Relaxed structures: CoFe

A uniaxial stress strained CoFe along [001]. Positive strain is tensile. The atoms and the rest of the lattice relaxed, so that the only stress is the imposed one.

CoFe (Pm-3m), +0.8% uniaxial strain along [001], spin-polarized, relaxed in PBE (GPAW):
{"group": "P4/mmm", "cell": {"a": 2.842, "c": 2.873}, "sites": [["Co", "1d", 0.5, 0.5, 0.5], ["Fe", "1a", 0, 0, 0]]}

CoFe (Pm-3m), +1.6% uniaxial strain along [001], spin-polarized, relaxed in PBE (GPAW):
{"group": "P4/mmm", "cell": {"a": 2.834, "c": 2.896}, "sites": [["Co", "1d", 0.5, 0.5, 0.5], ["Fe", "1a", 0, 0, 0]]}

CoFe (Pm-3m), +2.4% uniaxial strain along [001], spin-polarized, relaxed in PBE (GPAW):
{"group": "P4/mmm", "cell": {"a": 2.826, "c": 2.919}, "sites": [["Co", "1d", 0.5, 0.5, 0.5], ["Fe", "1a", 0, 0, 0]]}

CoFe (Pm-3m), +2.4% uniaxial strain along [001], other dimensions held, spin-polarized, relaxed in PBE (GPAW):
{"group": "P4/mmm", "cell": {"a": 2.85, "c": 2.919}, "sites": [["Co", "1d", 0.5, 0.5, 0.5], ["Fe", "1a", 0, 0, 0]]}
